Relaxed structures: ScAsO4

Films of ScAsO4 with (110) faces were cut to different thicknesses. Each has the bulk's composition, and bare surfaces. The in-plane lattice was held at the bulk's, and all atoms relaxed.

The (110) surface of ScAsO4 (I41/amd), 4.8 Å film, relaxed in r2SCAN (VASP):
12
Lattice="5.6724 0.0029 0 -2.3477 5.1637 0 0 0 17.1672" pbc="T T F"
O 0.136 1.483 6.416
O 3.189 3.683 6.416
As 0 0 7.221
Sc 1.662 2.583 7.544
O 1.414 0.329 8.186
O 1.911 4.838 8.186
O 3.085 2.256 8.981
O 0.24 2.911 8.981
Sc 2.836 0.001 9.623
As -1.174 2.582 9.946
O 4.363 1.102 10.751
O -1.038 4.065 10.751

The (110) surface of ScAsO4 (I41/amd), 4.8 Å film, relaxed in PBEsol (Quantum ESPRESSO):
12
Lattice="5.6722 -0.0003 0 -2.3505 5.1623 0 0 0 17.1672" pbc="T T F"
O 0.14 1.504 6.408
O 3.182 3.658 6.408
As 0 0 7.216
Sc 1.661 2.581 7.552
O 1.426 0.362 8.197
O 1.895 4.8 8.197
O 3.071 2.219 8.971
O 0.251 2.943 8.971
Sc 2.836 0 9.615
As -1.175 2.581 9.951
O 4.357 1.077 10.759
O -1.035 4.085 10.759

The (110) surface of ScAsO4 (I41/amd), 4.8 Å film, relaxed in LDA (CP2K):
12
Lattice="5.5937 -0.0012 0 -2.3187 5.0905 0 0 0 17.1672" pbc="T T F"
O 0.116 1.488 6.444
O 3.159 3.601 6.444
As 0 0 7.234
Sc 1.637 2.545 7.553
O 1.408 0.371 8.197
O 1.867 4.718 8.197
O 3.026 2.173 8.971
O 0.249 2.917 8.971
Sc 2.797 -0.001 9.614
As -1.159 2.545 9.934
O 4.318 1.056 10.723
O -1.043 4.033 10.723

The (110) surface of ScAsO4 (I41/amd), 7.1 Å film, relaxed in r2SCAN (VASP):
18
Lattice="5.6724 0.0029 0 -2.3477 5.1637 0 0 0 19.5497" pbc="T T F"
O 0.143 1.478 6.433
O 3.182 3.689 6.433
As 0 0 7.267
Sc 1.662 2.583 7.508
O 1.395 0.346 8.239
O 1.93 4.82 8.239
O 3.128 2.135 8.897
O 0.196 3.032 8.897
Sc 2.836 0.001 9.775
As -1.174 2.582 9.775
O 4.657 1.151 10.652
O -1.332 4.015 10.652
O 1.925 1.17 11.311
O 1.4 3.996 11.311
Sc 0 0 12.042
As 1.662 2.583 12.283
O 0.377 1.841 13.117
O 2.948 3.325 13.117

The (110) surface of ScAsO4 (I41/amd), 7.1 Å film, relaxed in PBEsol (Quantum ESPRESSO):
18
Lattice="5.6722 -0.0003 0 -2.3505 5.1623 0 0 0 19.5497" pbc="T T F"
O 0.151 1.499 6.427
O 3.17 3.663 6.427
As 0 0 7.265
Sc 1.661 2.581 7.513
O 1.411 0.37 8.246
O 1.91 4.792 8.246
O 3.112 2.107 8.89
O 0.209 3.055 8.89
Sc 2.836 0 9.775
As -1.175 2.581 9.775
O 4.639 1.124 10.659
O -1.318 4.038 10.659
O 1.909 1.143 11.304
O 1.413 4.019 11.304
Sc 0 0 12.037
As 1.661 2.581 12.284
O 0.359 1.822 13.123
O 2.962 3.34 13.123

The (110) surface of ScAsO4 (I41/amd), 7.1 Å film, relaxed in LDA (CP2K):
18
Lattice="5.5937 -0.0012 0 -2.3187 5.0905 0 0 0 19.5497" pbc="T T F"
O 0.128 1.484 6.474
O 3.147 3.606 6.474
As 0 0 7.293
Sc 1.637 2.545 7.533
O 1.392 0.378 8.259
O 1.883 4.711 8.259
O 3.067 2.073 8.91
O 0.208 3.016 8.91
Sc 2.797 -0.001 9.775
As -1.159 2.545 9.775
O 4.572 1.105 10.64
O -1.297 3.985 10.64
O 1.87 1.121 11.291
O 1.405 3.968 11.291
Sc 0 0 12.017
As 1.637 2.545 12.256
O 0.34 1.813 13.075
O 2.935 3.276 13.075

The (110) surface of ScAsO4 (I41/amd), 9.5 Å film, relaxed in r2SCAN (VASP):
24
Lattice="5.6724 0.0029 0 -2.3477 5.1637 0 0 0 21.9323" pbc="T T F"
O 0.143 1.48 6.43
O 3.181 3.686 6.43
As 0 0 7.257
Sc 1.662 2.583 7.512
O 1.399 0.339 8.225
O 1.925 4.827 8.225
O 3.124 2.142 8.909
O 0.201 3.025 8.909
Sc 2.836 0.001 9.745
As -1.174 2.582 9.801
O 4.623 1.156 10.687
O -1.299 4.01 10.687
O 1.787 1.155 11.245
O 1.538 4.012 11.245
As 1.662 2.583 12.132
Sc 0 0 12.187
O 0.288 2.14 13.023
O 3.037 3.026 13.023
O 4.236 0.341 13.707
O -0.911 4.826 13.707
Sc -1.174 2.582 14.42
As 2.836 0.001 14.675
O 2.979 1.482 15.503
O 0.345 3.685 15.503

The (110) surface of ScAsO4 (I41/amd), 9.5 Å film, relaxed in PBEsol (Quantum ESPRESSO):
24
Lattice="5.6722 -0.0003 0 -2.3505 5.1623 0 0 0 21.9323" pbc="T T F"
O 0.15 1.502 6.423
O 3.171 3.66 6.423
As 0 0 7.254
Sc 1.661 2.581 7.517
O 1.415 0.365 8.231
O 1.906 4.797 8.231
O 3.109 2.111 8.901
O 0.213 3.051 8.901
Sc 2.836 0 9.742
As -1.175 2.581 9.801
O 4.613 1.129 10.69
O -1.292 4.033 10.69
O 1.777 1.129 11.242
O 1.544 4.033 11.242
As 1.661 2.581 12.131
Sc 0 0 12.191
O 0.272 2.111 13.031
O 3.049 3.051 13.031
O 4.251 0.365 13.701
O -0.93 4.797 13.701
Sc -1.175 2.581 14.415
As 2.836 0 14.678
O 2.986 1.502 15.509
O 0.335 3.66 15.509

The (110) surface of ScAsO4 (I41/amd), 9.5 Å film, relaxed in LDA (CP2K):
24
Lattice="5.5937 -0.0012 0 -2.3187 5.0905 0 0 0 21.9323" pbc="T T F"
O 0.127 1.486 6.488
O 3.148 3.603 6.488
As 0 0 7.301
Sc 1.637 2.545 7.554
O 1.394 0.375 8.264
O 1.881 4.714 8.264
O 3.065 2.076 8.935
O 0.21 3.013 8.935
Sc 2.797 -0.001 9.762
As -1.159 2.545 9.816
O 4.549 1.112 10.688
O -1.274 3.977 10.688
O 1.752 1.113 11.244
O 1.523 3.976 11.244
As 1.637 2.545 12.116
Sc 0 0 12.17
O 0.268 2.077 12.997
O 3.007 3.013 12.997
O 4.191 0.374 13.668
O -0.916 4.715 13.668
Sc -1.159 2.545 14.378
As 2.797 -0.001 14.632
O 2.924 1.486 15.444
O 0.351 3.604 15.444
